Relaxed structures: Ge4Si3C

In Ge4Si3C, every Ge atom was replaced by Sn or Pb. Each began in the structure of Ge4Si3C, and the atoms and the lattice relaxed within its symmetry.

Ge4Si3C (P3m1), relaxed in r2SCAN (our DFT code):
{"group": "P3m1", "cell": {"a": 3.756, "c": 12.474}, "sites": [["C", "1a", 0, 0, 0.0361], ["Ge", "1a", 0, 0, 0.1978], ["Ge", "1a", 0, 0, 0.5289], ["Ge", "1a", 0, 0, 0.7251], ["Ge", "1c", "2/3", "1/3", 0.9885], ["Si", "1c", "2/3", "1/3", 0.2706], ["Si", "1c", "2/3", "1/3", 0.4587], ["Si", "1c", "2/3", "1/3", 0.7943]]}

Ge4Si3C (P3m1), relaxed in PBEsol (our DFT code):
{"group": "P3m1", "cell": {"a": 3.745, "c": 12.467}, "sites": [["C", "1a", 0, 0, 0.0353], ["Ge", "1a", 0, 0, 0.1966], ["Ge", "1a", 0, 0, 0.5293], ["Ge", "1a", 0, 0, 0.7253], ["Ge", "1c", "2/3", "1/3", 0.9895], ["Si", "1c", "2/3", "1/3", 0.2704], ["Si", "1c", "2/3", "1/3", 0.4581], ["Si", "1c", "2/3", "1/3", 0.7954]]}

Ge4Si3C (P3m1), relaxed in OFR2 (VASP):
{"group": "P3m1", "cell": {"a": 3.743, "c": 12.435}, "sites": [["C", "1a", 0, 0, 0.0354], ["Ge", "1a", 0, 0, 0.1979], ["Ge", "1a", 0, 0, 0.5291], ["Ge", "1a", 0, 0, 0.7249], ["Ge", "1c", "2/3", "1/3", 0.9886], ["Si", "1c", "2/3", "1/3", 0.2709], ["Si", "1c", "2/3", "1/3", 0.4586], ["Si", "1c", "2/3", "1/3", 0.7945]]}

Ge4Si3C (P3m1), relaxed in MS2 (VASP):
{"group": "P3m1", "cell": {"a": 3.766, "c": 12.471}, "sites": [["C", "1a", 0, 0, 0.0355], ["Ge", "1a", 0, 0, 0.1979], ["Ge", "1a", 0, 0, 0.5286], ["Ge", "1a", 0, 0, 0.7254], ["Ge", "1c", "2/3", "1/3", 0.989], ["Si", "1c", "2/3", "1/3", 0.2706], ["Si", "1c", "2/3", "1/3", 0.4582], ["Si", "1c", "2/3", "1/3", 0.7948]]}

Ge4Si3C (P3m1), relaxed in HSE06 (our DFT code):
{"group": "P3m1", "cell": {"a": 3.752, "c": 12.477}, "sites": [["C", "1a", 0, 0, 0.0362], ["Ge", "1a", 0, 0, 0.1979], ["Ge", "1a", 0, 0, 0.5287], ["Ge", "1a", 0, 0, 0.7251], ["Ge", "1c", "2/3", "1/3", 0.9886], ["Si", "1c", "2/3", "1/3", 0.2705], ["Si", "1c", "2/3", "1/3", 0.4586], ["Si", "1c", "2/3", "1/3", 0.7945]]}

Ge4Si3C (P3m1), relaxed in HSE12 (our DFT code):
{"group": "P3m1", "cell": {"a": 3.744, "c": 12.455}, "sites": [["C", "1a", 0, 0, 0.0362], ["Ge", "1a", 0, 0, 0.1979], ["Ge", "1a", 0, 0, 0.5288], ["Ge", "1a", 0, 0, 0.725], ["Ge", "1c", "2/3", "1/3", 0.9885], ["Si", "1c", "2/3", "1/3", 0.2705], ["Si", "1c", "2/3", "1/3", 0.4587], ["Si", "1c", "2/3", "1/3", 0.7945]]}

Ge4Si3C (P3m1), relaxed in LDA (CP2K):
{"group": "P3m1", "cell": {"a": 3.701, "c": 12.325}, "sites": [["C", "1a", 0, 0, 0.036], ["Ge", "1a", 0, 0, 0.197], ["Ge", "1a", 0, 0, 0.5294], ["Ge", "1a", 0, 0, 0.7251], ["Ge", "1c", "2/3", "1/3", 0.9886], ["Si", "1c", "2/3", "1/3", 0.2702], ["Si", "1c", "2/3", "1/3", 0.4586], ["Si", "1c", "2/3", "1/3", 0.795]]}

Sn4Si3C (P3m1), relaxed in r2SCAN (our DFT code):
{"group": "P3m1", "cell": {"a": 4.078, "c": 13.546}, "sites": [["C", "1a", 0, 0, 0.0372], ["Si", "1c", "2/3", "1/3", 0.2747], ["Si", "1c", "2/3", "1/3", 0.4475], ["Si", "1c", "2/3", "1/3", 0.7987], ["Sn", "1a", 0, 0, 0.2008], ["Sn", "1a", 0, 0, 0.5198], ["Sn", "1a", 0, 0, 0.7286], ["Sn", "1c", "2/3", "1/3", 0.9926]]}

Sn4Si3C (P3m1), relaxed in PBEsol (our DFT code):
{"group": "P3m1", "cell": {"a": 4.058, "c": 13.507}, "sites": [["C", "1a", 0, 0, 0.0365], ["Si", "1c", "2/3", "1/3", 0.2744], ["Si", "1c", "2/3", "1/3", 0.4474], ["Si", "1c", "2/3", "1/3", 0.7994], ["Sn", "1a", 0, 0, 0.2], ["Sn", "1a", 0, 0, 0.5204], ["Sn", "1a", 0, 0, 0.7287], ["Sn", "1c", "2/3", "1/3", 0.9932]]}

Sn4Si3C (P3m1), relaxed in HSE06 (our DFT code):
{"group": "P3m1", "cell": {"a": 4.068, "c": 13.507}, "sites": [["C", "1a", 0, 0, 0.0372], ["Si", "1c", "2/3", "1/3", 0.2743], ["Si", "1c", "2/3", "1/3", 0.4479], ["Si", "1c", "2/3", "1/3", 0.7987], ["Sn", "1a", 0, 0, 0.201], ["Sn", "1a", 0, 0, 0.5196], ["Sn", "1a", 0, 0, 0.7285], ["Sn", "1c", "2/3", "1/3", 0.9926]]}

Pb4Si3C (P3m1), relaxed in r2SCAN (our DFT code):
{"group": "P3m1", "cell": {"a": 4.227, "c": 14.001}, "sites": [["C", "1a", 0, 0, 0.0381], ["Pb", "1a", 0, 0, 0.2033], ["Pb", "1a", 0, 0, 0.5166], ["Pb", "1a", 0, 0, 0.7297], ["Pb", "1c", "2/3", "1/3", 0.9937], ["Si", "1c", "2/3", "1/3", 0.277], ["Si", "1c", "2/3", "1/3", 0.4436], ["Si", "1c", "2/3", "1/3", 0.798]]}

Pb4Si3C (P3m1), relaxed in PBEsol (our DFT code):
{"group": "P3m1", "cell": {"a": 4.202, "c": 13.969}, "sites": [["C", "1a", 0, 0, 0.0373], ["Pb", "1a", 0, 0, 0.2016], ["Pb", "1a", 0, 0, 0.5175], ["Pb", "1a", 0, 0, 0.73], ["Pb", "1c", "2/3", "1/3", 0.9945], ["Si", "1c", "2/3", "1/3", 0.2769], ["Si", "1c", "2/3", "1/3", 0.4431], ["Si", "1c", "2/3", "1/3", 0.7991]]}

Pb4Si3C (P3m1), relaxed in OFR2 (VASP):
{"group": "P3m1", "cell": {"a": 4.202, "c": 13.94}, "sites": [["C", "1a", 0, 0, 0.0372], ["Pb", "1a", 0, 0, 0.2027], ["Pb", "1a", 0, 0, 0.5174], ["Pb", "1a", 0, 0, 0.7296], ["Pb", "1c", "2/3", "1/3", 0.9938], ["Si", "1c", "2/3", "1/3", 0.2772], ["Si", "1c", "2/3", "1/3", 0.4438], ["Si", "1c", "2/3", "1/3", 0.7983]]}

Pb4Si3C (P3m1), relaxed in MS2 (VASP):
{"group": "P3m1", "cell": {"a": 4.235, "c": 13.973}, "sites": [["C", "1a", 0, 0, 0.0363], ["Pb", "1a", 0, 0, 0.2024], ["Pb", "1a", 0, 0, 0.5181], ["Pb", "1a", 0, 0, 0.7287], ["Pb", "1c", "2/3", "1/3", 0.9952], ["Si", "1c", "2/3", "1/3", 0.2774], ["Si", "1c", "2/3", "1/3", 0.4433], ["Si", "1c", "2/3", "1/3", 0.7986]]}

Pb4Si3C (P3m1), relaxed in HSE06 (our DFT code):
{"group": "P3m1", "cell": {"a": 4.208, "c": 13.935}, "sites": [["C", "1a", 0, 0, 0.038], ["Pb", "1a", 0, 0, 0.2028], ["Pb", "1a", 0, 0, 0.5169], ["Pb", "1a", 0, 0, 0.7297], ["Pb", "1c", "2/3", "1/3", 0.9939], ["Si", "1c", "2/3", "1/3", 0.2765], ["Si", "1c", "2/3", "1/3", 0.444], ["Si", "1c", "2/3", "1/3", 0.7982]]}

Pb4Si3C (P3m1), relaxed in HSE12 (our DFT code):
{"group": "P3m1", "cell": {"a": 4.197, "c": 13.885}, "sites": [["C", "1a", 0, 0, 0.0379], ["Pb", "1a", 0, 0, 0.203], ["Pb", "1a", 0, 0, 0.517], ["Pb", "1a", 0, 0, 0.7295], ["Pb", "1c", "2/3", "1/3", 0.9938], ["Si", "1c", "2/3", "1/3", 0.2764], ["Si", "1c", "2/3", "1/3", 0.4444], ["Si", "1c", "2/3", "1/3", 0.7981]]}

Pb4Si3C (P3m1), relaxed in LDA (CP2K):
{"group": "P3m1", "cell": {"a": 4.111, "c": 13.63}, "sites": [["C", "1a", 0, 0, 0.0376], ["Pb", "1a", 0, 0, 0.2027], ["Pb", "1a", 0, 0, 0.5186], ["Pb", "1a", 0, 0, 0.7288], ["Pb", "1c", "2/3", "1/3", 0.9921], ["Si", "1c", "2/3", "1/3", 0.2763], ["Si", "1c", "2/3", "1/3", 0.4462], ["Si", "1c", "2/3", "1/3", 0.7977]]}
